Relaxed structures: InS

Sheets with different numbers of (0001) layers were taken from layered InS, stacked as in the bulk. Each sheet stands free in vacuum, and its atoms and in-plane lattice relaxed.

A sheet of InS (P-6m2), 3 layers, relaxed in PBE+D3(BJ) (GPAW):
12
Lattice="3.8659 0 0 -1.933 3.348 0 0 0 34.2264" pbc="T T F"
S 0 2.232 6.491
In 1.933 1.116 7.686
In 1.933 1.116 10.475
S 0 2.232 11.663
S 1.933 1.116 14.534
In 0 0 15.72
In 0 0 18.507
S 1.933 1.116 19.693
S 0 2.232 22.564
In 1.933 1.116 23.752
In 1.933 1.116 26.54
S 0 2.232 27.735
